Relaxed structures: HfSi

In HfSi, every Si atom was replaced by In or Sn. Each began in the structure of HfSi, and the atoms and the lattice relaxed within its symmetry.

HfIn (Pnma), relaxed in PBEsol (VASP):
{"group": "Pnma", "cell": {"a": 7.545, "b": 4.087, "c": 5.678}, "sites": [["Hf", "4c", 0.1792, 0.25, 0.1273], ["In", "4c", 0.0455, 0.25, 0.6566]]}

HfSn (Pnma), relaxed in PBEsol (VASP):
{"group": "Pnma", "cell": {"a": 7.159, "b": 4.346, "c": 5.604}, "sites": [["Hf", "4c", 0.1843, 0.25, 0.1485], ["Sn", "4c", 0.0469, 0.25, 0.6715]]}
